Orthorhombic YLuGe2 from first principles

YLuGe2 was modelled from YGe (Cmcm) by making a 2 + 2 superlattice of Y and Lu (100) planes.

Structure relaxed by r2SCAN in our DFT code. Relaxed separately: the hybrid HSE06 (our DFT code), PBEsol (our DFT code) and the hybrid HSEsol+SOC (our DFT code).

Computing times, on virtual CPUs of a shared AMD EPYC server
Method | k-points | One run
r2SCAN (our DFT code) | 8×4×3 | 99 s on 2 CPUs
r2SCAN (GPAW) | 8×4×3 | not given
PBEsol (our DFT code) | 8×4×3 | 1.8 min on 1 CPU
r2SCAN+SOC (our DFT code) | 8×4×3 | 2.7 min on 6 CPUs
HSE06 (our DFT code) | 8×4×3 | 83 s on 12 CPUs
HSEsol+SOC (our DFT code) | 8×4×3 | 15 min on 16 CPUs
One run is the wall time to compute the 16-atom cell from scratch, at fixed geometry with those k-points, plus any analysis of its bands, orbitals and charges, which differs between methods.

HSE06 tends to make a metal's bands too wide and its moments too large, so a GGA is often nearer to measurement. HSEsol+SOC tends to make a metal's bands too wide and its moments too large, so a GGA is often nearer to measurement. HSEsol is HSE06's screened hybrid on PBEsol in place of PBE. The density of states is a broadened average over interpolated bands, and can be 20% or more from the value at the Fermi level itself.

Property | Method and value
Formation energy (eV/atom) | r2SCAN gives −0.938, HSE06 gives −0.936, PBEsol gives −0.918
Volume per atom (Å³) | r2SCAN gives 21.85, HSE06 gives 21.95, PBEsol gives 21.22, HSEsol+SOC gives 21.30
Bulk modulus (GPa) | PBEsol gives 89
Density of states within 0.4 eV of E_F (states/eV per atom) | r2SCAN gives 0.44, HSE06 gives 0.38, PBEsol gives 0.49, HSEsol+SOC gives 0.38
Shear modulus (GPa) | PBEsol gives 60
Debye temperature from elasticity (K) | PBEsol gives 327

It has no band gap in r2SCAN, and the states at the Fermi level are mainly Y d, Lu d and Ge p. It has none in HSE06 or HSEsol+SOC either. Local-orbital optB88-vdW in the program CP2K has no result, as it failed a test of convergence.

At 0 K, PBEsol finds no imaginary vibration at the zone centre, though the machine-learned potential SevenNet-0 finds almost no stiffness against one strain.

Orthorhombic, Pbcm (No. 57), with a = 8.414 Å, b = 10.596 Å, c = 3.921 Å
Ge 4d (0.620, 0.3375, 1/4), 4d (0.130, 0.3355, 1/4)
Lu 4d (0.376, 0.1120, 1/4)
Y 4d (0.126, 0.6115, 1/4)